Computed properties of SnGeSeS3 (P1)

SnGeSeS3 was built from SnGeS4 (I-4; itself made from GeS2 by substitution) by replacing 25% of the S by Se in an ordered pattern.

Method
Structure relaxed by PBEsol in the program GPAW. Also run on that structure: mBJ (VASP). Relaxed separately: the machine-learned potential PET-OMat-S.

Computing times, on virtual CPUs of a shared server
Method | k-points | One run
PBEsol (GPAW) | 6×6×6 | 3.6 min on 2 CPUs
mBJ (VASP) | 6×6×6 | not given
PET-OMat-S | n/a | under 1 s on 1 CPU
One run is the wall time to compute the 6-atom cell from scratch, at fixed geometry with those k-points, plus any analysis of its bands, orbitals and charges, which differs between methods.

The formation energy's elemental references include the S8 molecule.

Structure
The crystal is triclinic (P1). Its primitive cell in JSON:
{"lattice_angstrom": [[-2.8478, 2.8433, 4.7562], [2.9489, -2.8523, 4.8272], [2.8374, 2.8417, -4.7618]], "species": ["Se", "S", "S", "S", "Ge", "Sn"], "fractional": [[0.6096, 0.6499, 0.5081], [0.3532, 0.8758, 0.9878], [0.13, 0.1098, 0.4803], [0.9012, 0.3642, 0.0198], [0.0047, 0.0032, 0.0054], [0.7513, 0.247, 0.4986]]}

Properties
Band gap (eV): PBEsol gives 1.71, mBJ gives 2.55
Formation energy (eV/atom): PBEsol gives −0.319, PET-OMat-S gives −0.319
Volume per atom (Å³): PBEsol gives 26.27, PET-OMat-S gives 29.20
Bulk modulus (GPa): PET-OMat-S gives 13
Harmonic-mean electron mass (m_e): PBEsol gives 0.287

In PBEsol the gap is direct; the valence edge is mainly S p and Se p; the conduction edge is mainly S p and Sn s.

Stability
At 0 K, PET-OMat-S finds no imaginary vibration in a supercell of 48 atoms.